Orthorhombic BaHfS3 from first principles

The starting structure is a calculated one from the Alexandria database (agm003139810).

How was it computed?
The geometry is from PBEsol (our DFT code, 420 eV cutoff) under symmetry constraints. Single-point runs followed with the hybrid HSE06 (VASP). Values from the machine-learned potential PET-OMAD-S follow a separate relaxation.

Computing times, on virtual CPUs of a shared AMD EPYC server
Method | k-points | One run
PBEsol (our DFT code) | 5×3×4 | 27 s on 1 CPU
MVS (VASP) | 5×3×4 | not given
r2SCAN (GPAW) | 5×3×4 | not given
HISS (our DFT code) | 3×2×2 | 83 s on 1 CPU
HSE06 (VASP) | 3×2×2 | not given
PET-OMAD-S | n/a | under 1 s on 1 CPU
One run is the wall time to compute the 10-atom cell from scratch, at fixed geometry with those k-points, plus any analysis of its bands, orbitals and charges, which differs between methods. Semilocal runs correct the energies, forces and stresses of HISS (our DFT code) and HSE06 (VASP) for a coarse k-mesh, and a single run's time leaves them out.

The formation energy's elemental references include the S8 molecule. The HSE06 k-mesh is coarse, which can put its gap about 0.05 eV off.

Where are the atoms?
The crystal is orthorhombic, Cmcm (No. 63), with a = 4.971 Å, b = 13.947 Å, c = 7.331 Å. Its sites are S 4c (0, 0.0239, 1/4), 8f (0, 0.3726, 0.019); Ba 4c (0, 0.1950, 3/4); Hf 4c (0, 0.5123, 1/4). Ba has 7 S at 3.05 to 3.17 Å; Hf has 6 S at 2.49 to 2.58 Å.

What does the calculation predict?
Property | PBEsol | HSE06 | PET-OMAD-S
Band gap (eV) | 0.34 | 1.21 | n/a
Formation energy (eV/atom) | −1.819 | n/a | −1.808
Volume per atom (Å³) | 25.42 | n/a | 25.49
Bulk modulus (GPa) | 59 | n/a | 58
Harmonic-mean electron mass (m_e) | 0.421 | n/a | n/a
Shear modulus (GPa) | 24 | n/a | 23

In PBEsol the gap is direct; the valence edge is mainly S p; the conduction edge is mainly Hf d. The hybrid HISS in our DFT code disagrees on the band gap, giving 1.58 eV.

What has been measured?
A sample of this composition has been made, with a cell that fits Pnma (Romagnoli et al., 2025).

What is known of its stability?
At 0 K, PBEsol finds no imaginary vibration at the zone centre.